BaVI4 (P2/m)

This crystal was derived from MgVI4 (P2/m) by replacing Mg by Ba.

VASP relaxed the cell in r2SCAN+D3(BJ), with PBE PAW potentials (V_sv, I, Ba_sv_GW), a 520 eV cutoff, Gaussian smearing of 0.02 eV. That geometry also served for the hybrid HSE06+D3(BJ) (VASP). A copy was also relaxed with rev-vdW-DF2 (VASP).

Computing times, on virtual CPUs of a shared Intel Xeon server
Method | k-points | One run
r2SCAN+D3(BJ) (VASP) | 4×6×4 | not given
r2SCAN+D3(BJ) (GPAW) | 4×6×4 | 5.2 min on 8 CPUs
rev-vdW-DF2 (VASP) | 4×6×4 | not given
r2SCAN+rVV10 (VASP) | 4×6×4 | not given
r2SCAN+D3(BJ)+SOC (VASP) | 4×6×4 | not given
HSE06+D3(BJ) (VASP) | 2×3×2 | not given
DSH (VASP) | 2×3×2 | not given
PBEsol+DMFT (w2dynamics) | 8×6×4 | not given
One run is the wall time to compute the 6-atom cell from scratch, at fixed geometry with those k-points, plus any analysis of its bands, orbitals and charges, which differs between methods. One run of DSH (VASP) leaves out the run for its permittivity. DMFT's k-points and times are for primitive cells, which can have fewer atoms, and one run covers its bands and all the iterations of its loop.

Spin-orbit coupling is left out of the properties listed below, though the crystal holds I. The formation energy's elemental references include the I2 molecule. Bulk BaVI4 was computed with parallel spins. At its relaxed geometry under rev-vdW-DF2, one antiparallel start ends about 20 meV per magnetic atom higher, and no other order was tried.

Monoclinic, P2/m (No. 10), with a = 6.845 Å, b = 4.407 Å, c = 8.172 Å, β = 93.0°
Ba 1a (0, 0, 0)
V 1f (0, 1/2, 1/2)
I 2m (0.232, 0, 0.378), 2n (0.731, 1/2, 0.212)

Property | r2SCAN+D3(BJ) | HSE06+D3(BJ) | rev-vdW-DF2
Band gap (eV) | 1.94 | 3.29 | 0.93
Formation energy (eV/atom) | −1.587 | n/a | −1.334
Spin moment per atom (μB) | 0.50 | 0.50 | 0.50
Volume per atom (Å³) | 41.03 | n/a | 39.87
Bulk modulus (GPa) | 14 | n/a | 14
Shear modulus (GPa) | 7 | n/a | 7

In r2SCAN+D3(BJ) the valence edge is mainly V d; the conduction edge is mainly V d. The hybrid DSH in the program VASP disagrees on the band gap, giving 4.48 eV. BEEF-vdW in the program VASP disagrees on the volume per atom, giving 44.99 Å³. Dynamical mean-field theory (PBEsol+DMFT in w2dynamics; U = 5.8 eV and J = 0.64 eV on V d; a static U of 3 eV on I p) describes the paramagnet at 600 K. Such results depend on U and J. The paramagnet is an insulator, but the Monte Carlo doesn't settle the size of its gap. It has unscreened d moments of up to 3.0 μB.

At 0 K, the machine-learned potential PET-OMat-S+D3(BJ) finds a vibration that is very soft or unstable.